Relaxed structures: CaMgTa2N4

Biaxial strain was applied to CaMgTa2N4 in the (001) plane. Positive strain is tensile. The atoms and the rest of the lattice relaxed, so that the only stress is the imposed one.

CaMgTa2N4 (I-4m2), -0.75% biaxial strain in the (001) plane, relaxed in PBE (Quantum ESPRESSO):
{"group": "I-4m2", "cell": {"a": 4.409, "c": 9.103}, "sites": [["Ca", "2b", 0, 0, 0.5], ["Mg", "2d", 0, 0.5, 0.75], ["N", "4e", 0, 0, 0.2405], ["N", "4f", 0, 0.5, 0.0049], ["Ta", "2a", 0, 0, 0], ["Ta", "2c", 0, 0.5, 0.25]]}

CaMgTa2N4 (I-4m2), -1.5% biaxial strain in the (001) plane, relaxed in PBE (Quantum ESPRESSO):
{"group": "I-4m2", "cell": {"a": 4.375, "c": 9.132}, "sites": [["Ca", "2b", 0, 0, 0.5], ["Mg", "2d", 0, 0.5, 0.75], ["N", "4e", 0, 0, 0.2409], ["N", "4f", 0, 0.5, 0.0046], ["Ta", "2a", 0, 0, 0], ["Ta", "2c", 0, 0.5, 0.25]]}

CaMgTa2N4 (I-4m2), -2.25% biaxial strain in the (001) plane, relaxed in PBE (Quantum ESPRESSO):
{"group": "I-4m2", "cell": {"a": 4.342, "c": 9.162}, "sites": [["Ca", "2b", 0, 0, 0.5], ["Mg", "2d", 0, 0.5, 0.75], ["N", "4e", 0, 0, 0.2413], ["N", "4f", 0, 0.5, 0.0044], ["Ta", "2a", 0, 0, 0], ["Ta", "2c", 0, 0.5, 0.25]]}

CaMgTa2N4 (I-4m2), -2.25% biaxial strain in the (001) plane, other dimensions held, relaxed in PBE (Quantum ESPRESSO):
{"group": "I-4m2", "cell": {"a": 4.342, "c": 9.073}, "sites": [["Ca", "2b", 0, 0, 0.5], ["Mg", "2d", 0, 0.5, 0.75], ["N", "4e", 0, 0, 0.2416], ["N", "4f", 0, 0.5, 0.0036], ["Ta", "2a", 0, 0, 0], ["Ta", "2c", 0, 0.5, 0.25]]}
